Computed properties of SrCa3Po4 (Pm-3m)

SrCa3Po4 was modelled from BaPo (Fm-3m) by replacing 25% of the Ba by Sr in an ordered pattern, then replacing Ba by Ca.

Method
The geometry is from HSE06 (VASP, 520 eV cutoff) under symmetry constraints. Values from r2SCAN (VASP) and the machine-learned potential PET-MAD-S 1.6 follow a separate relaxation.

Computing times, on virtual CPUs of a shared AMD EPYC server
Method | k-points | One run
HSE06 (VASP) | 3×3×3 | 4.9 min on 16 CPUs
r2SCAN (VASP) | 4×4×4 | 3.3 min on 2 CPUs
LAK (VASP) | 4×4×4 | 3.1 min on 6 CPUs
TASK (VASP) | 4×4×4 | 4.9 min on 1 CPU
PET-MAD-S 1.6 | n/a | under 1 s on 1 CPU
One run is the wall time to compute the 8-atom cell from scratch, at fixed geometry with those k-points, plus any analysis of its bands, orbitals and charges, which differs between methods. Semilocal runs correct the energies, forces and stresses of HSE06 (VASP) for a coarse k-mesh, and a single run's time leaves them out.

Spin-orbit coupling splits the 6p bands of Po by 2 eV or more, so the gaps, masses and densities of states of a method without it are rough. The HSE06 k-mesh is coarse, which can put its gap about 0.05 eV off.

Properties
Band gap (eV): HSE06 gives 2.16, r2SCAN gives 1.86
Formation energy (eV/atom): HSE06 gives −1.603, r2SCAN gives −1.662, PET-MAD-S 1.6 gives −1.650
Volume per atom (Å³): HSE06 gives 36.35, r2SCAN gives 36.44, PET-MAD-S 1.6 gives 35.87
Bulk modulus (GPa): HSE06 gives 34, r2SCAN gives 34, PET-MAD-S 1.6 gives 37

In HSE06 the gap is direct; the valence edge is mainly Po p; the conduction edge is mainly Ca d and Sr d. TASK in the program VASP disagrees on the band gap, giving 2.77 eV. PBEsol in the program VASP disagrees on the band gap, giving 1.27 eV.

Stability
At 0 K, PBEsol in the program VASP finds no imaginary vibration at the zone centre.

Structure
The crystal is cubic (Pm-3m). Its primitive cell in extended XYZ format, in Å:
8
Lattice="0 0 6.6254 6.6254 0 0 0 6.6254 0" pbc="T T T"
Sr 0 0 0
Ca 3.313 3.313 0
Ca 0 3.313 3.313
Ca 3.313 0 3.313
Po 3.313 3.313 3.313
Po 0 0 3.313
Po 3.313 0 0
Po 0 3.313 0